Computed properties of Ti2Nb2GeSi7 (C2)

Ti2Nb2GeSi7 was modelled from Ti4GeSi7 (C2; itself made from TiSi2 by substitution) by replacing 50% of the Ti by Nb in an ordered pattern.

Structure relaxed by r2SCAN in the program VASP. Relaxed separately: PBEsol (VASP) and the machine-learned potential PET-OMAD-S.

Computing times, on virtual CPUs of a shared Intel Xeon server
Method | k-points | One run
r2SCAN (VASP) | 5×5×7 | not given
r2SCAN (GPAW) | 5×5×7 | 4.5 min on 8 CPUs
PBEsol (VASP) | 5×5×7 | not given
LAK (VASP) | 5×5×7 | not given
PET-OMAD-S | n/a | under 1 s on 1 CPU
One run is the wall time to compute the 12-atom cell from scratch, at fixed geometry with those k-points, plus any analysis of its bands, orbitals and charges, which differs between methods.

The density of states is a broadened average over interpolated bands, and can be 20% or more from the value at the Fermi level itself.

The crystal is monoclinic (C2). Its primitive cell in POSCAR format:
Ti2Nb2GeSi7
1.0
0.0001 -4.1831 -4.3113
0.0001 4.1831 -4.3113
4.8232 0 -0.0024
Si Nb Ti Ge
7 2 2 1
Direct
0.1601 0.3405 0.2511
0.8414 0.6646 0.2448
0.342 0.658 0.5
0.6595 0.8399 0.7489
0.3354 0.1586 0.7552
0.1555 0.8445 0
0.8499 0.1501 0
0.4992 0.9975 0.2479
0.0025 0.5008 0.7521
0.4978 0.5022 0
0.001 0.999 0.5
0.6556 0.3444 0.5

At 0 K, PET-OMAD-S finds no imaginary vibration in a supercell of 24 atoms. Its r2SCAN energy of mixing from Ti4GeSi7 and Nb4GeSi7 in the C2 structure is −14 meV/atom.

Method | Formation energy (eV/atom) | Volume per atom (Å³) | Bulk modulus (GPa) | Density of states within 0.4 eV of E_F (states/eV per atom)
r2SCAN | −0.498 | 14.50 | n/a | 0.27
PBEsol | −0.636 | 14.29 | n/a | 0.29
PET-OMAD-S | −0.642 | 14.31 | 147 | n/a

It has no band gap in r2SCAN, and the states at the Fermi level are mainly Ti d and Nb d.